BaSr3Hf4O12 (Im-3m)

BaSr3Hf4O12 was derived from SrFeO3 (Pm-3m) by replacing Fe by Hf, then replacing 25% of the Sr by Ba in an ordered pattern.

Method
Structure relaxed by PBE in the program VASP. Relaxed separately: the machine-learned potential MACE-MPA-0.

Computing times, on virtual CPUs of a shared server
Method | k-points | One run
PBE (VASP) | 3×3×3 | 2.3 min on 1 CPU
MACE-MPA-0 | n/a | under 1 s on 1 CPU
One run is the wall time to compute the 20-atom cell from scratch, at fixed geometry with those k-points, plus any analysis of its bands, orbitals and charges, which differs between methods.

A machine-learned potential finds that this structure, once disturbed, distorts and gains at least 18 meV per atom.

Structure
The crystal is cubic (Im-3m). Its primitive cell in extended XYZ format, in Å:
20
Lattice="-4.1519 -4.1519 -4.1519 4.1519 4.1519 -4.1519 4.1519 -4.1519 4.1519" pbc="T T T"
O 4.152 -2.064 -2.064
O 0 -2.088 -2.088
O 4.152 2.064 -2.064
O 4.152 -2.064 2.064
O -2.064 -4.152 -2.064
O 2.064 -4.152 -2.064
O 2.064 -4.152 2.064
O 2.088 0 -2.088
O -2.064 -2.064 -4.152
O 2.064 -2.064 -4.152
O 2.088 -2.088 0
O 2.064 2.064 -4.152
Hf -2.076 -2.076 -2.076
Hf 2.076 -2.076 -2.076
Hf 2.076 -2.076 2.076
Hf 2.076 2.076 -2.076
Ba 0 0 0
Sr 4.152 0 0
Sr 0 -4.152 0
Sr 0 0 -4.152

Hf has 6 O at 2.08 Å.

Properties
Property | PBE | MACE-MPA-0
Band gap (eV) | 3.70 | n/a
Formation energy (eV/atom) | −3.383 | −3.523
Volume per atom (Å³) | 14.31 | 14.36

In PBE the gap is indirect; the valence edge is mainly O p; the conduction edge is mainly Hf d.

Stability
At 0 K, PBE finds a vibration that is very soft or unstable.